Magnetic moments of BaMn2Ge2O7 (Cmcm)

The starting structure is that of BaZn2Si2O7 (Cmcm), with Zn replaced by Mn, and Si replaced by Ge.

Method
VASP relaxed the atoms and the lattice in PBE+U, with PBE PAW potentials (O, Mn_pv, Ge_d, Ba_sv_GW), a 520 eV cutoff, Gaussian smearing of 0.05 eV, U = 3.9 eV on Mn d and 3×3×3 k-points along the computed cell's own vectors. r2SCAN was run once at that geometry, with no U, from the same starting spins. The spins are collinear and spin–orbit coupling is left out, so no moment has an orbital part. An atom's moment is the part within a sphere round it, so the atoms' moments needn't add up to the cell's. In a test, such moments on V to Ni lay typically 0.2 to 0.4 μB from measured ordered moments. In a test, a search of spin orders like the one below ended with antiparallel spins for three in four known antiferromagnets, and with parallel ones for seven in eight ferromagnets.

Computing times, on virtual CPUs of a shared Intel Xeon server
Method | k-points | Work | Runs | Total CPU time
PBE+U (VASP) | 3×3×3 | 1 cell of 24 atoms, relaxed | 6 | 1.8 h
r2SCAN (VASP) | 3×3×3 | 1 cell of 24 atoms, fixed geometry | 1 | 38 min
A total includes any relaxation, mostly from another method's geometry, and further runs for band edges, spin states, other properties or references, whose cells and meshes can differ.

The PBE+U formation energy is against the pure elements, each relaxed by the same method but with no U on Mn. It includes the fitted corrections of Wang et al. (2021) that the Materials Project uses: −0.687 eV for each O and −1.668 eV for each Mn. In a test on known compounds, such values lay typically 0.05 eV per atom from measured enthalpies, and over 0.18 in one case of ten. It doesn't show whether the crystal is stable against other compounds.

Structure
The crystal is orthorhombic (Cmcm). Its 24-atom cell in fractional coordinates:
a, b, c = 8.056, 8.056, 6.908 Å; α, β, γ = 90°, 90°, 62.59°
O 0.8337 0.7695 0.25
O 0.4337 0.8181 0.4662
O 0.7695 0.8337 0.75
O 0.4337 0.8181 0.0338
O 0.1663 0.2305 0.75
O 0.9049 0.0951 0.75
O 0.5663 0.1819 0.5338
O 0.1819 0.5663 0.4662
O 0.5663 0.1819 0.9662
O 0.8181 0.4337 0.9662
O 0.0951 0.9049 0.25
O 0.1819 0.5663 0.0338
O 0.8181 0.4337 0.5338
O 0.2305 0.1663 0.25
Mn 0.281 0.281 0.5
Mn 0.719 0.719 0.5
Mn 0.281 0.281 0
Mn 0.719 0.719 0
Ge 0.6839 0.0813 0.75
Ge 0.9187 0.3161 0.75
Ge 0.0813 0.6839 0.25
Ge 0.3161 0.9187 0.25
Ba 0.7704 0.2296 0.25
Ba 0.2296 0.7704 0.75

Spin moments in μB, in the same order of atoms:
PBE+U: 0.00 −0.02 0.00 0.02 0.00 0.00 0.02 0.02 −0.02 0.02 0.00 −0.02 −0.02 0.00 4.58 −4.58 −4.58 4.58 0.00 0.00 0.00 0.00 0.00 0.00
r2SCAN: 0.00 −0.04 0.00 0.04 0.00 0.00 0.04 0.04 −0.04 0.04 0.00 −0.04 −0.04 0.00 4.48 −4.48 −4.48 4.48 0.00 0.00 0.00 0.00 0.00 0.00

Results
Property | Method and value
Net spin moment of the 24-atom cell | PBE+U gives 0.00 μB, r2SCAN gives 0.00 μB
Formation energy | PBE+U gives −2.371 eV/atom
Volume | PBE+U gives 16.58 Å³ per atom

In PBE+U the state given has antiparallel spins that cancel, and a gap at the computed k-points. Its spins started with sizes of 5 μB on Mn. The crystal was first relaxed from a start with parallel spins, and two other patterns of signs were then tried at that geometry. The lower lay 28 meV per atom of Mn below the first state, so it was relaxed in its turn and is the one given. The first had parallel spins, with a net moment of 20.00 μB for this cell. An order that wasn't tried may lie lower. The relaxation kept the symmetry of the atoms and their starting spins. Any distortions of under 0.02 Å were then averaged out.